Relaxed structures: GaAlP2

In GaAlP2 at 1.5 GPa, every Al atom was replaced by B, In or Sb. Each began in the structure of GaAlP2, and the atoms and the lattice relaxed at 1.5 GPa within its symmetry.

GaBP2 (P-4m2), at 1.5 GPa, relaxed in r2SCAN:
{"group": "P-4m2", "cell": {"a": 3.474, "c": 5.127}, "sites": [["B", "1c", 0.5, 0.5, 0.5], ["Ga", "1a", 0, 0, 0], ["P", "2g", 0, 0.5, 0.2894]]}

GaInP2 (P-4m2), at 1.5 GPa, relaxed in r2SCAN:
{"group": "P-4m2", "cell": {"a": 3.977, "c": 5.685}, "sites": [["Ga", "1a", 0, 0, 0], ["In", "1c", 0.5, 0.5, 0.5], ["P", "2g", 0, 0.5, 0.2284]]}

GaSbP2 (P-4m2), at 1.5 GPa, relaxed in r2SCAN:
{"group": "P-4m2", "cell": {"a": 3.87, "c": 6.423}, "sites": [["Ga", "1a", 0, 0, 0], ["P", "2g", 0, 0.5, 0.2089], ["Sb", "1c", 0.5, 0.5, 0.5]]}
